Relaxed structures: ZrScInC

Biaxial strain was applied to ZrScInC in the (10-10) plane. Positive strain is tensile. The atoms and the rest of the lattice relaxed, so that the only stress is the imposed one.

ZrScInC (P-6m2), relaxed in PBEsol (VASP):
{"group": "P-6m2", "cell": {"a": 3.324, "c": 15.025}, "sites": [["C", "2g", 0, 0, 0.2464], ["In", "1d", "1/3", "2/3", 0.5], ["In", "1e", "2/3", "1/3", 0], ["Sc", "2i", "2/3", "1/3", 0.3315], ["Zr", "2h", "1/3", "2/3", 0.1674]]}

ZrScInC (P-6m2), -1% biaxial strain in the (10-10) plane, relaxed in r2SCAN (VASP):
{"group": "Amm2", "cell": {"a": 14.955, "b": 3.328, "c": 5.852}, "sites": [["C", "4c", 0.2462, 0, 0.0003], ["In", "2a", 0, 0, 0.6641], ["In", "2b", 0.5, 0, 0.3361], ["Sc", "4c", 0.3329, 0, 0.6665], ["Zr", "4c", 0.1673, 0, 0.3331]]}

ZrScInC (P-6m2), -1% biaxial strain in the (10-10) plane, relaxed in PBEsol (VASP):
{"group": "Amm2", "cell": {"a": 14.875, "b": 3.29, "c": 5.787}, "sites": [["C", "4c", 0.2467, 0, 0.0002], ["In", "2a", 0, 0, 0.6637], ["In", "2b", 0.5, 0, 0.337], ["Sc", "4c", 0.3325, 0, 0.6667], ["Zr", "4c", 0.1673, 0, 0.3328]]}

ZrScInC (P-6m2), -2% biaxial strain in the (10-10) plane, relaxed in r2SCAN (VASP):
{"group": "Amm2", "cell": {"a": 14.804, "b": 3.294, "c": 5.883}, "sites": [["C", "4c", 0.2465, 0, 0.0006], ["In", "2a", 0, 0, 0.6614], ["In", "2b", 0.5, 0, 0.3389], ["Sc", "4c", 0.3337, 0, 0.6664], ["Zr", "4c", 0.167, 0, 0.3329]]}

ZrScInC (P-6m2), -2% biaxial strain in the (10-10) plane, relaxed in PBEsol (VASP):
{"group": "Amm2", "cell": {"a": 14.725, "b": 3.257, "c": 5.821}, "sites": [["C", "4c", 0.2471, 0, 0.0005], ["In", "2a", 0, 0, 0.6605], ["In", "2b", 0.5, 0, 0.3408], ["Sc", "4c", 0.3334, 0, 0.6667], ["Zr", "4c", 0.167, 0, 0.3322]]}

ZrScInC (P-6m2), -3% biaxial strain in the (10-10) plane, relaxed in r2SCAN (VASP):
{"group": "Amm2", "cell": {"a": 14.653, "b": 3.261, "c": 5.916}, "sites": [["C", "4c", 0.2468, 0, 0.0009], ["In", "2a", 0, 0, 0.6585], ["In", "2b", 0.5, 0, 0.3419], ["Sc", "4c", 0.3345, 0, 0.6663], ["Zr", "4c", 0.1668, 0, 0.3326]]}

ZrScInC (P-6m2), -3% biaxial strain in the (10-10) plane, relaxed in PBEsol (VASP):
{"group": "Amm2", "cell": {"a": 14.574, "b": 3.224, "c": 5.855}, "sites": [["C", "4c", 0.2474, 0, 0.0008], ["In", "2a", 0, 0, 0.6571], ["In", "2b", 0.5, 0, 0.3444], ["Sc", "4c", 0.3343, 0, 0.6667], ["Zr", "4c", 0.1668, 0, 0.3317]]}

ZrScInC (P-6m2), -3% biaxial strain in the (10-10) plane, other dimensions held, relaxed in r2SCAN (VASP):
{"group": "Amm2", "cell": {"a": 14.653, "b": 3.261, "c": 5.822}, "sites": [["C", "4c", 0.2472, 0, 0.0005], ["In", "2a", 0, 0, 0.6609], ["In", "2b", 0.5, 0, 0.3395], ["Sc", "4c", 0.3348, 0, 0.6667], ["Zr", "4c", 0.1666, 0, 0.3326]]}

ZrScInC (P-6m2), -3% biaxial strain in the (10-10) plane, other dimensions held, relaxed in PBEsol (VASP):
{"group": "Amm2", "cell": {"a": 14.574, "b": 3.224, "c": 5.757}, "sites": [["C", "4c", 0.2479, 0, 0.0004], ["In", "2a", 0, 0, 0.6599], ["In", "2b", 0.5, 0, 0.3414], ["Sc", "4c", 0.3346, 0, 0.667], ["Zr", "4c", 0.1667, 0, 0.332]]}
